Relaxed structures: Co3Ge2

Films of Co3Ge2 with (11-20) faces were cut to different thicknesses. Each has the bulk's composition, and bare surfaces. The in-plane lattice was held at the bulk's, and all atoms relaxed.

The (11-20) surface of Co3Ge2 (P-6m2), 3.9 Å film, spin-polarized, relaxed in PBEsol (GPAW):
10
Lattice="4.8023 0 0 0 6.7261 0 0 0 14.9364" pbc="T T F"
Ge 2.401 0.921 6.287
Co 2.401 3.43 6.385
Ge 0 3.574 6.43
Co 1.204 5.566 6.882
Co 3.598 5.566 6.882
Co 1.204 2.203 8.054
Co 3.598 2.203 8.054
Ge 0 0.211 8.506
Co 2.401 0.067 8.552
Ge 2.401 4.284 8.65

The (11-20) surface of Co3Ge2 (P-6m2), 7.7 Å film, spin-polarized, relaxed in PBEsol (GPAW):
20
Lattice="4.8023 0 0 0 6.7261 0 0 0 18.8091" pbc="T T F"
Ge 2.401 1.021 6.356
Co 2.401 3.363 6.406
Ge 0 3.501 6.597
Co 1.183 5.605 6.658
Co 3.62 5.605 6.658
Co 1.177 2.229 8.357
Co 3.625 2.229 8.357
Ge 2.401 4.454 8.414
Ge 0 0.009 8.533
Co 2.401 0.009 8.456
Ge 0 3.372 10.276
Ge 2.401 1.091 10.395
Co 2.401 3.372 10.353
Co 1.177 5.592 10.452
Co 3.625 5.592 10.452
Ge 0 0.138 12.212
Co 1.183 2.242 12.151
Co 3.62 2.242 12.151
Co 2.401 0 12.403
Ge 2.401 4.384 12.453
